Relaxed structures: GaN

Superlattices of GaN and AlN were built with (0001) interfaces. Each has n planes of Ga and then n of Al, and n was varied. Each stands free: its atoms and lattice relaxed, so the two kinds of layer share one in-plane lattice. The two pure crystals are given unstrained, in the same structure.

GaN (P63mc), relaxed in HSE06 (VASP):
{"group": "P6_3mc", "cell": {"a": 3.184, "c": 5.179}, "sites": [["Ga", "2b", "1/3", "2/3", 0.9998], ["N", "2b", "1/3", "2/3", 0.377]]}

GaN (P63mc), relaxed in r2SCAN+D4 (VASP):
{"group": "P6_3mc", "cell": {"a": 3.18, "c": 5.172}, "sites": [["Ga", "2b", "1/3", "2/3", 0.9998], ["N", "2b", "1/3", "2/3", 0.377]]}

GaN (P63mc), relaxed in vdW-DF-cx (SIESTA):
{"group": "P6_3mc", "cell": {"a": 3.207, "c": 5.234}, "sites": [["Ga", "2b", "1/3", "2/3", 0.0003], ["N", "2b", "1/3", "2/3", 0.3765]]}

AlGaN2 (P3m1), 1 + 1 superlattice, relaxed in HSE06 (VASP):
{"group": "P3m1", "cell": {"a": 3.138, "c": 5.079}, "sites": [["Al", "1b", "1/3", "2/3", 0.9983], ["Ga", "1c", "2/3", "1/3", 0.4996], ["N", "1b", "1/3", "2/3", 0.3704], ["N", "1c", "2/3", "1/3", 0.8853]]}

AlGaN2 (P3m1), 1 + 1 superlattice, relaxed in LDA (GPAW):
{"group": "P3m1", "cell": {"a": 3.144, "c": 5.094}, "sites": [["Al", "1b", "1/3", "2/3", 0.998], ["Ga", "1c", "2/3", "1/3", 0.5007], ["N", "1b", "1/3", "2/3", 0.3674], ["N", "1c", "2/3", "1/3", 0.8874]]}

AlGaN2 (P3m1), 1 + 1 superlattice, relaxed in r2SCAN+D4 (VASP):
{"group": "P3m1", "cell": {"a": 3.136, "c": 5.081}, "sites": [["Al", "1b", "1/3", "2/3", 0.9981], ["Ga", "1c", "2/3", "1/3", 0.5002], ["N", "1b", "1/3", "2/3", 0.3694], ["N", "1c", "2/3", "1/3", 0.8858]]}

AlGaN2 (P3m1), 1 + 1 superlattice, relaxed in vdW-DF-cx (SIESTA):
{"group": "P3m1", "cell": {"a": 3.163, "c": 5.139}, "sites": [["Al", "1b", "1/3", "2/3", 0.9982], ["Ga", "1c", "2/3", "1/3", 0.5007], ["N", "1b", "1/3", "2/3", 0.3693], ["N", "1c", "2/3", "1/3", 0.8855]]}

AlGaN2 (P3m1), 2 + 2 superlattice, relaxed in HSE06 (VASP):
{"group": "P3m1", "cell": {"a": 3.144, "c": 10.162}, "sites": [["Al", "1b", "1/3", "2/3", 0.0026], ["Al", "1c", "2/3", "1/3", 0.246], ["Ga", "1b", "1/3", "2/3", 0.4964], ["Ga", "1c", "2/3", "1/3", 0.7527], ["N", "1b", "1/3", "2/3", 0.1888], ["N", "1b", "1/3", "2/3", 0.689], ["N", "1c", "2/3", "1/3", 0.4322], ["N", "1c", "2/3", "1/3", 0.9459]]}

AlGaN2 (P3m1), 2 + 2 superlattice, relaxed in LDA (GPAW):
{"group": "P3m1", "cell": {"a": 3.145, "c": 10.175}, "sites": [["Al", "1b", "1/3", "2/3", 0.0033], ["Al", "1c", "2/3", "1/3", 0.245], ["Ga", "1b", "1/3", "2/3", 0.4961], ["Ga", "1c", "2/3", "1/3", 0.754], ["N", "1b", "1/3", "2/3", 0.1886], ["N", "1b", "1/3", "2/3", 0.6889], ["N", "1c", "2/3", "1/3", 0.43], ["N", "1c", "2/3", "1/3", 0.9478]]}

AlGaN2 (P3m1), 3 + 3 superlattice, relaxed in HSE06 (VASP):
{"group": "P3m1", "cell": {"a": 3.143, "c": 15.233}, "sites": [["Al", "1b", "1/3", "2/3", 0.0038], ["Al", "1b", "1/3", "2/3", 0.3285], ["Al", "1c", "2/3", "1/3", 0.1662], ["Ga", "1b", "1/3", "2/3", 0.6663], ["Ga", "1c", "2/3", "1/3", 0.4955], ["Ga", "1c", "2/3", "1/3", 0.8373], ["N", "1b", "1/3", "2/3", 0.128], ["N", "1b", "1/3", "2/3", 0.4527], ["N", "1b", "1/3", "2/3", 0.7948], ["N", "1c", "2/3", "1/3", 0.2904], ["N", "1c", "2/3", "1/3", 0.624], ["N", "1c", "2/3", "1/3", 0.9661]]}

AlGaN2 (P3m1), 3 + 3 superlattice, relaxed in LDA (GPAW):
{"group": "P3m1", "cell": {"a": 3.146, "c": 15.256}, "sites": [["Al", "1b", "1/3", "2/3", 0.0048], ["Al", "1b", "1/3", "2/3", 0.3273], ["Al", "1c", "2/3", "1/3", 0.1662], ["Ga", "1b", "1/3", "2/3", 0.6665], ["Ga", "1c", "2/3", "1/3", 0.4948], ["Ga", "1c", "2/3", "1/3", 0.8386], ["N", "1b", "1/3", "2/3", 0.1284], ["N", "1b", "1/3", "2/3", 0.4507], ["N", "1b", "1/3", "2/3", 0.7952], ["N", "1c", "2/3", "1/3", 0.2898], ["N", "1c", "2/3", "1/3", 0.6234], ["N", "1c", "2/3", "1/3", 0.9679]]}

AlN (P63mc), relaxed in r2SCAN+D4 (VASP):
{"group": "P6_3mc", "cell": {"a": 3.097, "c": 4.96}, "sites": [["Al", "2b", "1/3", "2/3", 0.9976], ["N", "2b", "1/3", "2/3", 0.3792]]}

AlN (P63mc), relaxed in vdW-DF-cx (SIESTA):
{"group": "P6_3mc", "cell": {"a": 3.126, "c": 5.014}, "sites": [["Al", "2b", "1/3", "2/3", 0.9977], ["N", "2b", "1/3", "2/3", 0.3791]]}
